Relaxed structures: Mg2GeO4

In Mg2GeO4, one O atom in 32 was replaced by P, S or Se. All runs used one cell of 56 atoms, in which the atoms and the lattice relaxed.

Mg2GeO4 (Fd-3m), relaxed in r2SCAN50:
{"group": "Fd-3m", "origin": 2, "cell": {"a": 8.141}, "sites": [["Ge", "8b", 0.125, 0.125, 0.625], ["Mg", "16c", 0, 0, 0], ["O", "32e", 0.0007, 0.0007, 0.7493]]}

P substituting for O in Mg2GeO4 (Fd-3m), 1 in 32, spin-polarized, relaxed in r2SCAN:
{"group": "R3m", "cell": {"a": 11.724, "c": 14.609}, "sites": [["Ge", "3a", 0, 0, 0.7462], ["Ge", "3a", 0, 0, 0.9739], ["Ge", "9b", 0.0035, 0.5018, 0.7533], ["Ge", "9b", 0.1681, 0.3362, 0.3348], ["Mg", "3a", 0, 0, 0.3794], ["Mg", "9b", 0.0836, 0.1673, 0.5423], ["Mg", "9b", 0.1695, 0.3389, 0.707], ["Mg", "9b", 0.1789, 0.0894, 0.225], ["Mg", "18c", 0.0837, 0.4152, 0.5377], ["O", "3a", 0, 0, 0.6237], ["O", "9b", 0.0011, 0.5005, 0.1233], ["O", "9b", 0.0085, 0.5043, 0.6304], ["O", "9b", 0.0831, 0.1663, 0.7878], ["O", "9b", 0.0844, 0.1688, 0.2976], ["O", "9b", 0.1693, 0.0846, 0.4597], ["O", "9b", 0.1713, 0.0856, 0.9449], ["O", "18c", 0.0821, 0.4143, 0.7938], ["O", "18c", 0.0831, 0.4161, 0.2919], ["P", "3a", 0, 0, 0.1187]]}

P substituting for O in Mg2GeO4 (Fd-3m), 1 in 32, spin-polarized, relaxed in PBEsol:
{"group": "R3m", "cell": {"a": 11.746, "c": 14.644}, "sites": [["Ge", "3a", 0, 0, 0.7462], ["Ge", "3a", 0, 0, 0.9737], ["Ge", "9b", 0.0039, 0.502, 0.7533], ["Ge", "9b", 0.1681, 0.3362, 0.3348], ["Mg", "3a", 0, 0, 0.3795], ["Mg", "9b", 0.0837, 0.1673, 0.5423], ["Mg", "9b", 0.1697, 0.3394, 0.7069], ["Mg", "9b", 0.1788, 0.0894, 0.2252], ["Mg", "18c", 0.0836, 0.4152, 0.5376], ["O", "3a", 0, 0, 0.6235], ["O", "9b", 0.0012, 0.5006, 0.1235], ["O", "9b", 0.0091, 0.5045, 0.6301], ["O", "9b", 0.0834, 0.1667, 0.7878], ["O", "9b", 0.0841, 0.1683, 0.2975], ["O", "9b", 0.1691, 0.0846, 0.4598], ["O", "9b", 0.1718, 0.0859, 0.9448], ["O", "18c", 0.0001, 0.2506, 0.6251], ["O", "18c", 0.083, 0.4146, 0.7939], ["P", "3a", 0, 0, 0.1188]]}

S substituting for O in Mg2GeO4 (Fd-3m), 1 in 32, relaxed in r2SCAN:
{"group": "R3m", "cell": {"a": 11.727, "c": 14.516}, "sites": [["Ge", "3a", 0, 0, 0.7468], ["Ge", "3a", 0, 0, 0.9762], ["Ge", "9b", 0.0028, 0.5014, 0.7531], ["Ge", "9b", 0.1677, 0.3354, 0.3344], ["Mg", "3a", 0, 0, 0.3779], ["Mg", "9b", 0.0835, 0.167, 0.5419], ["Mg", "9b", 0.1685, 0.337, 0.7077], ["Mg", "9b", 0.1787, 0.0894, 0.2211], ["Mg", "18c", 0.0836, 0.415, 0.5387], ["O", "3a", 0, 0, 0.6239], ["O", "9b", 0.0009, 0.5004, 0.1237], ["O", "9b", 0.0077, 0.5038, 0.6294], ["O", "9b", 0.0829, 0.1657, 0.7891], ["O", "9b", 0.0843, 0.1686, 0.2957], ["O", "9b", 0.1686, 0.0843, 0.4591], ["O", "9b", 0.1701, 0.0851, 0.9481], ["O", "18c", 0.0809, 0.4134, 0.7934], ["O", "18c", 0.0834, 0.4165, 0.292], ["S", "3a", 0, 0, 0.1204]]}

S substituting for O in Mg2GeO4 (Fd-3m), 1 in 32, relaxed in PBEsol:
{"group": "R3m", "cell": {"a": 11.751, "c": 14.547}, "sites": [["Ge", "3a", 0, 0, 0.7468], ["Ge", "3a", 0, 0, 0.9758], ["Ge", "9b", 0.0031, 0.5016, 0.7532], ["Ge", "9b", 0.1677, 0.3354, 0.3344], ["Mg", "3a", 0, 0, 0.3779], ["Mg", "9b", 0.0835, 0.167, 0.5419], ["Mg", "9b", 0.1687, 0.3374, 0.7077], ["Mg", "9b", 0.1787, 0.0893, 0.2212], ["Mg", "18c", 0.0836, 0.415, 0.5386], ["O", "3a", 0, 0, 0.6236], ["O", "9b", 0.001, 0.5005, 0.124], ["O", "9b", 0.0081, 0.504, 0.6292], ["O", "9b", 0.0831, 0.1662, 0.7892], ["O", "9b", 0.0841, 0.1681, 0.2956], ["O", "9b", 0.1684, 0.0842, 0.4592], ["O", "9b", 0.1707, 0.0853, 0.948], ["O", "18c", 0.0001, 0.2502, 0.6252], ["O", "18c", 0.0815, 0.4135, 0.7936], ["S", "3a", 0, 0, 0.1204]]}

S substituting for O in Mg2GeO4 (Fd-3m), 1 in 32, relaxed in HSE06:
{"group": "R3m", "cell": {"a": 11.725, "c": 14.517}, "sites": [["Ge", "3a", 0, 0, 0.7467], ["Ge", "3a", 0, 0, 0.9761], ["Ge", "9b", 0.0029, 0.5014, 0.7531], ["Ge", "9b", 0.1677, 0.3354, 0.3344], ["Mg", "3a", 0, 0, 0.3779], ["Mg", "9b", 0.0835, 0.167, 0.5419], ["Mg", "9b", 0.1686, 0.3371, 0.7078], ["Mg", "9b", 0.1788, 0.0894, 0.2213], ["Mg", "18c", 0.0837, 0.415, 0.5386], ["O", "3a", 0, 0, 0.624], ["O", "9b", 0.0009, 0.5004, 0.1235], ["O", "9b", 0.0075, 0.5038, 0.6297], ["O", "9b", 0.0827, 0.1654, 0.789], ["O", "9b", 0.0844, 0.1688, 0.2958], ["O", "9b", 0.1689, 0.0844, 0.459], ["O", "9b", 0.1698, 0.0849, 0.9479], ["O", "18c", 0.0807, 0.4135, 0.7934], ["O", "18c", 0.0836, 0.4163, 0.2921], ["S", "3a", 0, 0, 0.1206]]}

S substituting for O in Mg2GeO4 (Fd-3m), 1 in 32, relaxed in r2SCAN50:
{"group": "R3m", "cell": {"a": 11.576, "c": 14.336}, "sites": [["Ge", "3a", 0, 0, 0.7465], ["Ge", "3a", 0, 0, 0.9759], ["Ge", "9b", 0.003, 0.5015, 0.7532], ["Ge", "9b", 0.1677, 0.3354, 0.3345], ["Mg", "3a", 0, 0, 0.3778], ["Mg", "9b", 0.0835, 0.167, 0.5418], ["Mg", "9b", 0.1685, 0.3369, 0.7077], ["Mg", "9b", 0.1792, 0.0896, 0.2213], ["Mg", "18c", 0.0837, 0.415, 0.5387], ["O", "3a", 0, 0, 0.6242], ["O", "9b", 0.0008, 0.5004, 0.1233], ["O", "9b", 0.0078, 0.5039, 0.6301], ["O", "9b", 0.0825, 0.1649, 0.7889], ["O", "9b", 0.0846, 0.1692, 0.2959], ["O", "9b", 0.1693, 0.0846, 0.4588], ["O", "9b", 0.1694, 0.0847, 0.9478], ["O", "18c", 0.0803, 0.4134, 0.7934], ["O", "18c", 0.0838, 0.4162, 0.2921], ["S", "3a", 0, 0, 0.1204]]}

Se substituting for O in Mg2GeO4 (Fd-3m), 1 in 32, relaxed in r2SCAN:
{"group": "R3m", "cell": {"a": 11.749, "c": 14.585}, "sites": [["Ge", "3a", 0, 0, 0.7458], ["Ge", "3a", 0, 0, 0.97], ["Ge", "9b", 0.0033, 0.5016, 0.7539], ["Ge", "9b", 0.168, 0.336, 0.3347], ["Mg", "3a", 0, 0, 0.3788], ["Mg", "9b", 0.0835, 0.1671, 0.5419], ["Mg", "9b", 0.1689, 0.3379, 0.7076], ["Mg", "9b", 0.1812, 0.0906, 0.2245], ["Mg", "18c", 0.0837, 0.4145, 0.5379], ["O", "3a", 0, 0, 0.6235], ["O", "9b", 0.0011, 0.5006, 0.1234], ["O", "9b", 0.0095, 0.5048, 0.6306], ["O", "9b", 0.0827, 0.1655, 0.7884], ["O", "9b", 0.0845, 0.1689, 0.2968], ["O", "9b", 0.1688, 0.0844, 0.4594], ["O", "9b", 0.171, 0.0855, 0.9454], ["O", "18c", 0.0799, 0.4123, 0.7938], ["O", "18c", 0.0835, 0.4165, 0.292], ["Se", "3a", 0, 0, 0.1194]]}

Se substituting for O in Mg2GeO4 (Fd-3m), 1 in 32, relaxed in PBEsol:
{"group": "R3m", "cell": {"a": 11.774, "c": 14.61}, "sites": [["Ge", "3a", 0, 0, 0.7459], ["Ge", "3a", 0, 0, 0.9696], ["Ge", "9b", 0.0037, 0.5019, 0.7539], ["Ge", "9b", 0.168, 0.336, 0.3347], ["Mg", "3a", 0, 0, 0.3787], ["Mg", "9b", 0.0836, 0.1671, 0.5419], ["Mg", "9b", 0.1691, 0.3383, 0.7077], ["Mg", "9b", 0.1813, 0.0907, 0.2245], ["Mg", "18c", 0.0837, 0.4145, 0.5379], ["O", "3a", 0, 0, 0.6232], ["O", "9b", 0.0013, 0.5006, 0.1237], ["O", "9b", 0.0101, 0.5051, 0.6303], ["O", "9b", 0.0829, 0.1658, 0.7886], ["O", "9b", 0.0843, 0.1685, 0.2965], ["O", "9b", 0.1686, 0.0843, 0.4594], ["O", "9b", 0.1717, 0.0858, 0.9455], ["O", "18c", 0.0001, 0.2501, 0.6253], ["O", "18c", 0.0802, 0.412, 0.794], ["Se", "3a", 0, 0, 0.1193]]}

Se substituting for O in Mg2GeO4 (Fd-3m), 1 in 32, relaxed in HSE06:
{"group": "R3m", "cell": {"a": 11.747, "c": 14.587}, "sites": [["Ge", "3a", 0, 0, 0.7457], ["Ge", "3a", 0, 0, 0.97], ["Ge", "9b", 0.0033, 0.5017, 0.7539], ["Ge", "9b", 0.168, 0.336, 0.3347], ["Mg", "3a", 0, 0, 0.3789], ["Mg", "9b", 0.0835, 0.167, 0.542], ["Mg", "9b", 0.169, 0.338, 0.7077], ["Mg", "9b", 0.1813, 0.0906, 0.2247], ["Mg", "18c", 0.0838, 0.4145, 0.5377], ["O", "3a", 0, 0, 0.6237], ["O", "9b", 0.0011, 0.5006, 0.1232], ["O", "9b", 0.0093, 0.5047, 0.6308], ["O", "9b", 0.0826, 0.1651, 0.7883], ["O", "9b", 0.0846, 0.1692, 0.2969], ["O", "9b", 0.1691, 0.0846, 0.4593], ["O", "9b", 0.1706, 0.0853, 0.9453], ["O", "18c", 0.0796, 0.4123, 0.7938], ["O", "18c", 0.0837, 0.4164, 0.2922], ["Se", "3a", 0, 0, 0.1195]]}

Se substituting for O in Mg2GeO4 (Fd-3m), 1 in 32, relaxed in r2SCAN50:
{"group": "R3m", "cell": {"a": 11.597, "c": 14.407}, "sites": [["Ge", "3a", 0, 0, 0.7455], ["Ge", "3a", 0, 0, 0.9698], ["Ge", "9b", 0.0034, 0.5017, 0.754], ["Ge", "9b", 0.168, 0.336, 0.3347], ["Mg", "3a", 0, 0, 0.3788], ["Mg", "9b", 0.0836, 0.1671, 0.5418], ["Mg", "9b", 0.1689, 0.3378, 0.7076], ["Mg", "9b", 0.1816, 0.0908, 0.2247], ["Mg", "18c", 0.0837, 0.4145, 0.5378], ["O", "3a", 0, 0, 0.6238], ["O", "9b", 0.0011, 0.5005, 0.1229], ["O", "9b", 0.0095, 0.5048, 0.6312], ["O", "9b", 0.0823, 0.1647, 0.7882], ["O", "9b", 0.0848, 0.1696, 0.2971], ["O", "9b", 0.1696, 0.0848, 0.4591], ["O", "9b", 0.1701, 0.0851, 0.9451], ["O", "18c", 0.0795, 0.4125, 0.7939], ["O", "18c", 0.0839, 0.4162, 0.2922], ["Se", "3a", 0, 0, 0.1193]]}
